Relaxed structures: Ba2Mg3Al

In Ba2Mg3Al, every Al atom was replaced by Ge or In. Each began in the structure of Ba2Mg3Al, and the atoms and the lattice relaxed within its symmetry.

Ba2Mg3Al (R-3m), relaxed in r2SCAN (our DFT code):
{"group": "R-3m", "cell": {"a": 6.428, "c": 15.9}, "sites": [["Al", "3a", 0, 0, 0], ["Ba", "6c", 0, 0, 0.3717], ["Mg", "9d", 0, 0.5, 0.5]]}

Ba2Mg3Al (R-3m), relaxed in AM05 (VASP):
{"group": "R-3m", "cell": {"a": 6.352, "c": 15.66}, "sites": [["Al", "3a", 0, 0, 0], ["Ba", "6c", 0, 0, 0.3716], ["Mg", "9d", 0, 0.5, 0.5]]}

Ba2Mg3Al (R-3m), relaxed in OFR2 (VASP):
{"group": "R-3m", "cell": {"a": 6.346, "c": 15.701}, "sites": [["Al", "3a", 0, 0, 0], ["Ba", "6c", 0, 0, 0.3717], ["Mg", "9d", 0, 0.5, 0.5]]}

Ba2Mg3Al (R-3m), relaxed in r2SCAN+SOC (our DFT code):
{"group": "R-3m", "cell": {"a": 6.426, "c": 15.904}, "sites": [["Al", "3a", 0, 0, 0], ["Ba", "6c", 0, 0, 0.3717], ["Mg", "9d", 0, 0.5, 0.5]]}

Ba2Mg3Al (R-3m), relaxed in HISS (our DFT code):
{"group": "R-3m", "cell": {"a": 6.446, "c": 15.944}, "sites": [["Al", "3a", 0, 0, 0], ["Ba", "6c", 0, 0, 0.3711], ["Mg", "9d", 0, 0.5, 0.5]]}

Ba2Mg3Ge (R-3m), relaxed in AM05 (VASP):
{"group": "R-3m", "cell": {"a": 6.147, "c": 15.993}, "sites": [["Ba", "6c", 0, 0, 0.3664], ["Ge", "3a", 0, 0, 0], ["Mg", "9d", 0, 0.5, 0.5]]}

Ba2Mg3Ge (R-3m), relaxed in OFR2 (VASP):
{"group": "R-3m", "cell": {"a": 6.114, "c": 16.045}, "sites": [["Ba", "6c", 0, 0, 0.366], ["Ge", "3a", 0, 0, 0], ["Mg", "9d", 0, 0.5, 0.5]]}

Ba2Mg3Ge (R-3m), relaxed in HISS (our DFT code):
{"group": "R-3m", "cell": {"a": 6.164, "c": 16.496}, "sites": [["Ba", "6c", 0, 0, 0.365], ["Ge", "3a", 0, 0, 0], ["Mg", "9d", 0, 0.5, 0.5]]}

Ba2Mg3Ge (R-3m), relaxed in HSE06 (our DFT code):
{"group": "R-3m", "cell": {"a": 6.173, "c": 16.43}, "sites": [["Ba", "6c", 0, 0, 0.3654], ["Ge", "3a", 0, 0, 0], ["Mg", "9d", 0, 0.5, 0.5]]}

Ba2Mg3In (R-3m), relaxed in PBEsol (our DFT code):
{"group": "R-3m", "cell": {"a": 6.394, "c": 15.884}, "sites": [["Ba", "6c", 0, 0, 0.3716], ["In", "3a", 0, 0, 0], ["Mg", "9d", 0, 0.5, 0.5]]}

Ba2Mg3In (R-3m), relaxed in AM05 (VASP):
{"group": "R-3m", "cell": {"a": 6.42, "c": 15.928}, "sites": [["Ba", "6c", 0, 0, 0.372], ["In", "3a", 0, 0, 0], ["Mg", "9d", 0, 0.5, 0.5]]}

Ba2Mg3In (R-3m), relaxed in OFR2 (VASP):
{"group": "R-3m", "cell": {"a": 6.401, "c": 15.926}, "sites": [["Ba", "6c", 0, 0, 0.3719], ["In", "3a", 0, 0, 0], ["Mg", "9d", 0, 0.5, 0.5]]}

Ba2Mg3In (R-3m), relaxed in r2SCAN+SOC (our DFT code):
{"group": "R-3m", "cell": {"a": 6.485, "c": 16.158}, "sites": [["Ba", "6c", 0, 0, 0.3719], ["In", "3a", 0, 0, 0], ["Mg", "9d", 0, 0.5, 0.5]]}

Ba2Mg3In (R-3m), relaxed in HISS (our DFT code):
{"group": "R-3m", "cell": {"a": 6.511, "c": 16.21}, "sites": [["Ba", "6c", 0, 0, 0.3715], ["In", "3a", 0, 0, 0], ["Mg", "9d", 0, 0.5, 0.5]]}

Ba2Mg3In (R-3m), relaxed in HSE06 (our DFT code):
{"group": "R-3m", "cell": {"a": 6.506, "c": 16.201}, "sites": [["Ba", "6c", 0, 0, 0.3716], ["In", "3a", 0, 0, 0], ["Mg", "9d", 0, 0.5, 0.5]]}

Ba2Mg3In (R-3m), held on the lattice of Ba2Mg3Al, relaxed in r2SCAN (our DFT code):
{"group": "R-3m", "cell": {"a": 6.427, "c": 15.904}, "sites": [["Ba", "6c", 0, 0, 0.3721], ["In", "3a", 0, 0, 0], ["Mg", "9d", 0, 0.5, 0.5]]}

Ba2Mg3In (R-3m), held on the lattice of Ba2Mg3Al, relaxed in PBEsol (our DFT code):
{"group": "R-3m", "cell": {"a": 6.334, "c": 15.633}, "sites": [["Ba", "6c", 0, 0, 0.3717], ["In", "3a", 0, 0, 0], ["Mg", "9d", 0, 0.5, 0.5]]}

Ba2Mg3In (R-3m), held on the lattice of Ba2Mg3Al, relaxed in AM05 (VASP):
{"group": "R-3m", "cell": {"a": 6.353, "c": 15.657}, "sites": [["Ba", "6c", 0, 0, 0.3721], ["In", "3a", 0, 0, 0], ["Mg", "9d", 0, 0.5, 0.5]]}

Ba2Mg3In (R-3m), held on the lattice of Ba2Mg3Al, relaxed in OFR2 (VASP):
{"group": "R-3m", "cell": {"a": 6.346, "c": 15.7}, "sites": [["Ba", "6c", 0, 0, 0.372], ["In", "3a", 0, 0, 0], ["Mg", "9d", 0, 0.5, 0.5]]}

Ba2Mg3In (R-3m), held on the lattice of Ba2Mg3Al, relaxed in HISS (our DFT code):
{"group": "R-3m", "cell": {"a": 6.445, "c": 15.949}, "sites": [["Ba", "6c", 0, 0, 0.3715], ["In", "3a", 0, 0, 0], ["Mg", "9d", 0, 0.5, 0.5]]}

Ba2Mg3In (R-3m), held on the lattice of Ba2Mg3Al, relaxed in HSE06 (our DFT code):
{"group": "R-3m", "cell": {"a": 6.436, "c": 15.931}, "sites": [["Ba", "6c", 0, 0, 0.3716], ["In", "3a", 0, 0, 0], ["Mg", "9d", 0, 0.5, 0.5]]}
